Relaxed structures: La2Ir4CuP3

In La2Ir4CuP3, one P atom in 9 (5-fold site) was replaced by As or Sb. All runs used one cell of 30 atoms, in which the atoms and the lattice relaxed.

La2Ir4CuP3 (P-4m2), relaxed in r2SCAN:
{"group": "P-4m2", "cell": {"a": 4.143, "c": 9.887}, "sites": [["Cu", "1c", 0.5, 0.5, 0.5], ["Ir", "1a", 0, 0, 0], ["Ir", "1b", 0.5, 0.5, 0], ["Ir", "2g", 0, 0.5, 0.3695], ["La", "2g", 0, 0.5, 0.7416], ["P", "1d", 0, 0, 0.5], ["P", "2g", 0, 0.5, 0.1359]]}

La2Ir4CuP3 (P-4m2), relaxed in PBEsol:
{"group": "P-4m2", "cell": {"a": 4.111, "c": 9.834}, "sites": [["Cu", "1c", 0.5, 0.5, 0.5], ["Ir", "1a", 0, 0, 0], ["Ir", "1b", 0.5, 0.5, 0], ["Ir", "2g", 0, 0.5, 0.3696], ["La", "2g", 0, 0.5, 0.7414], ["P", "1d", 0, 0, 0.5], ["P", "2g", 0, 0.5, 0.136]]}

As substituting for P (5-fold site) in La2Ir4CuP3 (P-4m2), 1 in 9, relaxed in r2SCAN:
30
Lattice="4.1584 4.1532 0 -8.3175 4.1538 0 0 0 9.9143" pbc="T T T"
Ir -2.119 2.081 0.039
Ir -4.159 4.154 0
Ir -0.007 4.19 0.042
Ir -6.198 6.226 0.039
Ir -2.08 6.23 0.004
Ir -4.152 8.271 0.042
P -2.072 4.144 1.355
P -6.245 4.163 1.355
P 2.079 4.153 1.357
La -4.167 2.081 2.559
La 0 2.077 2.577
La -4.15 6.226 2.559
Ir -6.23 4.142 3.666
Ir -2.088 4.165 3.666
Ir 2.079 4.153 3.666
Cu -2.153 2.081 4.939
P -0.009 4.183 4.94
Cu -6.165 6.226 4.939
P -4.15 8.277 4.94
P -4.159 4.154 4.962
Cu -2.08 6.23 4.969
Ir 0 2.077 6.059
Ir -4.139 6.23 6.293
Ir -0.02 6.23 6.293
La -6.226 4.15 7.346
La -2.092 4.157 7.346
La 2.079 4.153 7.331
As 0 2.077 8.5
P -4.153 6.235 8.594
P -0.006 6.225 8.594

As substituting for P (5-fold site) in La2Ir4CuP3 (P-4m2), 1 in 9, relaxed in PBEsol:
30
Lattice="4.1262 4.1208 0 -8.2528 4.1212 0 0 0 9.8618" pbc="T T T"
Ir -2.098 2.064 0.038
Ir -4.126 4.121 0.002
Ir -0.006 4.153 0.041
Ir -6.154 6.178 0.038
Ir -2.063 6.181 0.007
Ir -4.121 8.21 0.041
P -6.196 4.13 1.349
P -2.056 4.112 1.349
P 2.063 4.121 1.351
La -4.135 2.066 2.548
La -4.118 6.176 2.548
La 0 2.06 2.567
Ir -6.181 4.109 3.647
Ir -2.072 4.133 3.647
Ir 2.063 4.121 3.648
Cu -2.14 2.065 4.913
P -4.126 4.121 4.937
P -0.009 4.155 4.912
Cu -6.113 6.177 4.913
Cu -2.063 6.181 4.942
P -4.117 8.208 4.912
Ir 0 2.06 6.024
Ir -4.105 6.18 6.261
Ir -0.022 6.183 6.261
La -6.178 4.117 7.305
La -2.075 4.125 7.305
La 2.063 4.121 7.288
As 0 2.06 8.447
P -4.122 6.188 8.55
P -0.005 6.175 8.55

Sb substituting for P (5-fold site) in La2Ir4CuP3 (P-4m2), 1 in 9, relaxed in r2SCAN:
30
Lattice="4.1788 4.1786 0 -8.3624 4.1835 0 0 0 9.9556" pbc="T T T"
Ir -4.182 4.182 0.001
Ir -2.093 6.271 0.006
Ir -2.19 2.104 0.085
Ir -0.02 4.273 0.086
Ir -6.174 6.26 0.085
Ir -4.165 8.269 0.086
P -6.277 4.193 1.372
P -2.087 4.17 1.372
P 2.089 4.179 1.396
La -4.2 2.105 2.584
La -0.001 2.09 2.582
La -4.164 6.258 2.584
Ir -6.257 4.16 3.685
Ir -2.107 4.204 3.685
Ir 2.089 4.179 3.706
Cu -2.205 2.108 4.943
P -0.022 4.231 4.936
Cu -6.159 6.256 4.943
P -4.163 8.311 4.936
P -4.182 4.182 4.977
Cu -2.093 6.271 4.99
Ir -0.001 2.09 5.949
Ir -4.152 6.276 6.333
Ir -0.033 6.266 6.333
La 2.089 4.179 7.291
La -6.226 4.146 7.356
La -2.138 4.217 7.356
Sb -0.001 2.09 8.53
P -4.176 6.275 8.639
P -0.009 6.267 8.639

Sb substituting for P (5-fold site) in La2Ir4CuP3 (P-4m2), 1 in 9, relaxed in PBEsol:
30
Lattice="4.146 4.1447 0 -8.2983 4.1509 0 0 0 9.902" pbc="T T T"
Ir -4.15 4.149 0.004
Ir -2.077 6.221 0.012
Ir -2.167 2.087 0.086
Ir -0.019 4.233 0.088
Ir -6.134 6.211 0.086
Ir -4.136 8.209 0.088
P -2.072 4.14 1.365
P 2.072 4.146 1.387
P -6.229 4.158 1.365
La -4.167 2.09 2.571
La -0.001 2.073 2.571
La -4.134 6.207 2.571
Ir -6.208 4.125 3.665
Ir 2.072 4.146 3.686
Ir -2.092 4.172 3.665
Cu -2.197 2.093 4.916
P -0.022 4.206 4.907
Cu -6.104 6.205 4.916
P -4.132 8.236 4.907
P -4.15 4.149 4.954
Cu -2.077 6.221 4.965
Ir -0.001 2.073 5.901
Ir -4.118 6.225 6.304
Ir -0.036 6.218 6.304
La 2.072 4.146 7.247
La -6.178 4.115 7.316
La -2.122 4.182 7.316
Sb -0.001 2.073 8.465
P -4.146 6.227 8.597
P -0.009 6.216 8.597
